Monoclinic TaB2F8 from first principles

TaB2F8 was built from VB2F8 (C2/m) by replacing V by Ta.

Method
The geometry is from r2SCAN+D3(BJ) (VASP, 520 eV cutoff) under symmetry constraints. Single-point runs followed with OFR2 (VASP). Values from rev-vdW-DF2 (VASP) follow a separate relaxation.

Computing times, on virtual CPUs of a shared Intel Xeon server
Method | k-points | One run
r2SCAN+D3(BJ) (VASP) | 7×7×7 | not given
r2SCAN+D3(BJ) (GPAW) | 7×7×7 | 4.7 min on 8 CPUs
rev-vdW-DF2 (VASP) | 7×7×7 | not given
OFR2 (VASP) | 7×7×7 | not given
One run is the wall time to compute the 11-atom cell from scratch, at fixed geometry with those k-points, plus any analysis of its bands, orbitals and charges, which differs between methods.

An atom moved by 1.0 Å as the cell relaxed, so its bonds may not be those that it was built with. The cell's proportions changed by 57% as it relaxed. OFR2 is an orbital-free form of r2SCAN, made for metals, which takes the density's Laplacian in place of the kinetic energy density. The density of states is a broadened average over interpolated bands, and can be 20% or more from the value at the Fermi level itself.

Structure
data_TaB2F8
_symmetry_space_group_name_H-M 'C2/m'
_symmetry_Int_Tables_number 12
_cell_length_a 11.649
_cell_length_b 4.853
_cell_length_c 5.275
_cell_angle_alpha 90
_cell_angle_beta 101.44
_cell_angle_gamma 90
loop_
_atom_site_label
_atom_site_fract_x
_atom_site_fract_y
_atom_site_fract_z
B1 0.1552 0 0.6408
F1 0.1148 0 0.3632
F2 0.2728 0 0.6975
F3 0.3976 0.273 0.2551
Ta1 0 0 0

Properties
Property | r2SCAN+D3(BJ) | rev-vdW-DF2 | OFR2
Formation energy (eV/atom) | −2.477 | −2.344 | n/a
Volume per atom (Å³) | 13.29 | 13.70 | n/a
Density of states within 0.4 eV of E_F (states/eV per atom) | 0.42 | 0.60 | 0.53

It has no band gap in r2SCAN+D3(BJ), and the states at the Fermi level are mainly Ta d. The hybrid HSE06+D3(BJ) in the program VASP has no result, as it failed a test of convergence.